Relaxed structures: TaMo3N4

In TaMo3N4, every Ta atom was replaced by Nb or Ru. Each began in the structure of TaMo3N4, and the atoms and the lattice relaxed within its symmetry.

TaMo3N4 (P-6m2), relaxed in r2SCAN:
{"group": "P-6m2", "cell": {"a": 2.871, "c": 11.419}, "sites": [["Mo", "1a", 0, 0, 0], ["Mo", "2g", 0, 0, 0.2491], ["N", "2h", "1/3", "2/3", 0.1186], ["N", "2i", "2/3", "1/3", 0.3761], ["Ta", "1b", 0, 0, 0.5]]}

TaMo3N4 (P-6m2), relaxed in r2SCAN+SOC:
{"group": "P-6m2", "cell": {"a": 2.871, "c": 11.419}, "sites": [["Mo", "1a", 0, 0, 0], ["Mo", "2g", 0, 0, 0.2491], ["N", "2h", "1/3", "2/3", 0.1186], ["N", "2i", "2/3", "1/3", 0.3761], ["Ta", "1b", 0, 0, 0.5]]}

NbMo3N4 (P-6m2), relaxed in r2SCAN+SOC:
{"group": "P-6m2", "cell": {"a": 2.872, "c": 11.421}, "sites": [["Mo", "1a", 0, 0, 0], ["Mo", "2g", 0, 0, 0.2494], ["N", "2h", "1/3", "2/3", 0.1181], ["N", "2i", "2/3", "1/3", 0.3743], ["Nb", "1b", 0, 0, 0.5]]}

RuMo3N4 (P-6m2), unstable to distortion according to a learned potential, relaxed in r2SCAN:
{"group": "P-6m2", "cell": {"a": 2.858, "c": 11.399}, "sites": [["Mo", "1a", 0, 0, 0], ["Mo", "2g", 0, 0, 0.2538], ["N", "2h", "1/3", "2/3", 0.1164], ["N", "2i", "2/3", "1/3", 0.3632], ["Ru", "1b", 0, 0, 0.5]]}

RuMo3N4 (P-6m2), unstable to distortion according to a learned potential, relaxed in r2SCAN+SOC:
{"group": "P-6m2", "cell": {"a": 2.858, "c": 11.398}, "sites": [["Mo", "1a", 0, 0, 0], ["Mo", "2g", 0, 0, 0.2537], ["N", "2h", "1/3", "2/3", 0.1165], ["N", "2i", "2/3", "1/3", 0.3633], ["Ru", "1b", 0, 0, 0.5]]}

RuMo3N4 (P-6m2), held on the lattice of TaMo3N4, relaxed in r2SCAN:
{"group": "P-6m2", "cell": {"a": 2.871, "c": 11.419}, "sites": [["Mo", "1a", 0, 0, 0], ["Mo", "2g", 0, 0, 0.254], ["N", "2h", "1/3", "2/3", 0.1161], ["N", "2i", "2/3", "1/3", 0.3625], ["Ru", "1b", 0, 0, 0.5]]}

RuMo3N4 (P-6m2), held on the lattice of TaMo3N4, relaxed in PBEsol:
{"group": "P-6m2", "cell": {"a": 2.857, "c": 11.338}, "sites": [["Mo", "1a", 0, 0, 0], ["Mo", "2g", 0, 0, 0.2536], ["N", "2h", "1/3", "2/3", 0.117], ["N", "2i", "2/3", "1/3", 0.3638], ["Ru", "1b", 0, 0, 0.5]]}

RuMo3N4 (P-6m2), held on the lattice of TaMo3N4, relaxed in r2SCAN+SOC:
{"group": "P-6m2", "cell": {"a": 2.871, "c": 11.419}, "sites": [["Mo", "1a", 0, 0, 0], ["Mo", "2g", 0, 0, 0.2539], ["N", "2h", "1/3", "2/3", 0.1162], ["N", "2i", "2/3", "1/3", 0.3626], ["Ru", "1b", 0, 0, 0.5]]}
